Relaxed structures: NbRuAl2

In NbRuAl2, every Ru atom was replaced by Co, Ni or Ir. Each began in the structure of NbRuAl2, and the atoms and the lattice relaxed within its symmetry.

NbRuAl2 (I-4m2), relaxed in PBE (CP2K):
{"group": "I-4m2", "cell": {"a": 3.979, "c": 7.752}, "sites": [["Al", "2b", 0, 0, 0.5], ["Al", "2c", 0, 0.5, 0.25], ["Nb", "2a", 0, 0, 0], ["Ru", "2d", 0, 0.5, 0.75]]}

NbCoAl2 (I-4m2), unstable to distortion according to a learned potential, relaxed in PBE (CP2K):
{"group": "I-4m2", "cell": {"a": 3.835, "c": 7.89}, "sites": [["Al", "2b", 0, 0, 0.5], ["Al", "2c", 0, 0.5, 0.25], ["Co", "2d", 0, 0.5, 0.75], ["Nb", "2a", 0, 0, 0]]}

NbNiAl2 (I-4m2), relaxed in PBEsol (VASP):
{"group": "I-4m2", "cell": {"a": 3.773, "c": 8.094}, "sites": [["Al", "2b", 0, 0, 0.5], ["Al", "2c", 0, 0.5, 0.25], ["Nb", "2a", 0, 0, 0], ["Ni", "2d", 0, 0.5, 0.75]]}

NbIrAl2 (I-4m2), relaxed in r2SCAN (VASP):
{"group": "I-4m2", "cell": {"a": 3.862, "c": 8.233}, "sites": [["Al", "2b", 0, 0, 0.5], ["Al", "2c", 0, 0.5, 0.25], ["Ir", "2d", 0, 0.5, 0.75], ["Nb", "2a", 0, 0, 0]]}

NbIrAl2 (I-4m2), relaxed in PBE (CP2K):
{"group": "I-4m2", "cell": {"a": 3.885, "c": 8.217}, "sites": [["Al", "2b", 0, 0, 0.5], ["Al", "2c", 0, 0.5, 0.25], ["Ir", "2d", 0, 0.5, 0.75], ["Nb", "2a", 0, 0, 0]]}

NbNiAl2 (I-4m2), held on the lattice of NbRuAl2, spin-polarized, relaxed in PBEsol (VASP):
{"group": "I-4m2", "cell": {"a": 3.943, "c": 7.692}, "sites": [["Al", "2b", 0, 0, 0.5], ["Al", "2c", 0, 0.5, 0.25], ["Nb", "2a", 0, 0, 0], ["Ni", "2d", 0, 0.5, 0.75]]}

NbNiAl2 (I-4m2), held on the lattice of NbRuAl2, spin-polarized, relaxed in PBE (CP2K):
{"group": "I-4m2", "cell": {"a": 3.979, "c": 7.753}, "sites": [["Al", "2b", 0, 0, 0.5], ["Al", "2c", 0, 0.5, 0.25], ["Nb", "2a", 0, 0, 0], ["Ni", "2d", 0, 0.5, 0.75]]}
